Relaxed structures: NbPBr

Biaxial strain was applied to NbPBr in the (0001) plane. Positive strain is tensile. The atoms and the rest of the lattice relaxed, so that the only stress is the imposed one.

NbPBr (P-6m2), -1.5% biaxial strain in the (0001) plane, relaxed in PBE+D3(BJ) (VASP):
{"group": "P-6m2", "cell": {"a": 3.213, "c": 12.671}, "sites": [["Br", "2i", "2/3", "1/3", 0.3515], ["Nb", "1b", 0, 0, 0.5], ["Nb", "1e", "2/3", "1/3", 0], ["P", "2g", 0, 0, 0.134]]}

NbPBr (P-6m2), -0.75% biaxial strain in the (0001) plane, relaxed in PBE+D3(BJ) (VASP):
{"group": "P-6m2", "cell": {"a": 3.238, "c": 12.622}, "sites": [["Br", "2i", "2/3", "1/3", 0.3515], ["Nb", "1b", 0, 0, 0.5], ["Nb", "1e", "2/3", "1/3", 0], ["P", "2g", 0, 0, 0.1332]]}

NbPBr (P-6m2), +0.75% biaxial strain in the (0001) plane, relaxed in PBE+D3(BJ) (VASP):
{"group": "P-6m2", "cell": {"a": 3.287, "c": 12.508}, "sites": [["Br", "2i", "2/3", "1/3", 0.3514], ["Nb", "1b", 0, 0, 0.5], ["Nb", "1e", "2/3", "1/3", 0], ["P", "2g", 0, 0, 0.1312]]}

NbPBr (P-6m2), +1.5% biaxial strain in the (0001) plane, relaxed in PBE+D3(BJ) (VASP):
{"group": "P-6m2", "cell": {"a": 3.311, "c": 12.449}, "sites": [["Br", "2i", "2/3", "1/3", 0.3513], ["Nb", "1b", 0, 0, 0.5], ["Nb", "1e", "2/3", "1/3", 0], ["P", "2g", 0, 0, 0.1302]]}

NbPBr (P-6m2), +1.5% biaxial strain in the (0001) plane, other dimensions held, relaxed in PBE+D3(BJ) (VASP):
{"group": "P-6m2", "cell": {"a": 3.311, "c": 12.57}, "sites": [["Br", "2i", "2/3", "1/3", 0.3523], ["Nb", "1b", 0, 0, 0.5], ["Nb", "1e", "2/3", "1/3", 0], ["P", "2g", 0, 0, 0.1293]]}
